Relaxed structures: In4NPAs2

The P and As atoms of In4NPAs2 were arranged in different patterns on the sites that they share. All patterns used one cell of 16 atoms with 6 of these sites, and the atoms and the lattice relaxed.

In4NPAs2 (Pm), Pm order with 62% unlike pairs, relaxed in PBE (VASP):
{"group": "Pm", "cell": {"a": 6.751, "b": 4.114, "c": 7.173, "beta": 90.38}, "sites": [["As", "1b", 0.1286, 0.5, 0.8377], ["As", "1b", 0.6218, 0.5, 0.1787], ["In", "1a", 0.0109, 0, 0.6291], ["In", "1a", 0.447, 0, 0.3367], ["In", "1b", 0.0212, 0.5, 0.2057], ["In", "1b", 0.5206, 0.5, 0.8263], ["N", "1a", 0.1197, 0, 0.3364], ["P", "1a", 0.6302, 0, 0.6494]]}

In4NPAs2 (Cm), relaxed in PBE (VASP):
{"group": "Cm", "cell": {"a": 13.522, "b": 8.203, "c": 9.843, "beta": 133.07}, "sites": [["As", "2a", 0.3929, 0, 0.1591], ["As", "2a", 0.4718, 0, 0.8195], ["As", "4b", 0.2423, 0.2481, 0.3516], ["In", "2a", 0.0836, 0, 0.157], ["In", "2a", 0.0908, 0.5, 0.1651], ["In", "2a", 0.1529, 0, 0.7955], ["In", "2a", 0.1612, 0.5, 0.8013], ["In", "4b", 0.309, 0.2532, 0.6727], ["In", "4b", 0.447, 0.2542, 0.3692], ["N", "4b", 0.1429, 0.2492, 0.6674], ["P", "2a", 0.3961, 0.5, 0.1618], ["P", "2a", 0.4682, 0.5, 0.8189]]}

In4NPAs2 (Pm), Pm order with 46% unlike pairs, relaxed in PBE (VASP):
{"group": "Pm", "cell": {"a": 6.787, "b": 4.106, "c": 7.169, "beta": 90.26}, "sites": [["As", "1a", 0.6334, 0, 0.6499], ["As", "1b", 0.6235, 0.5, 0.1787], ["In", "1a", 0.025, 0, 0.6352], ["In", "1a", 0.4443, 0, 0.3307], ["In", "1b", 0.0226, 0.5, 0.1992], ["In", "1b", 0.5048, 0.5, 0.8341], ["N", "1a", 0.1192, 0, 0.3348], ["P", "1b", 0.1272, 0.5, 0.8373]]}
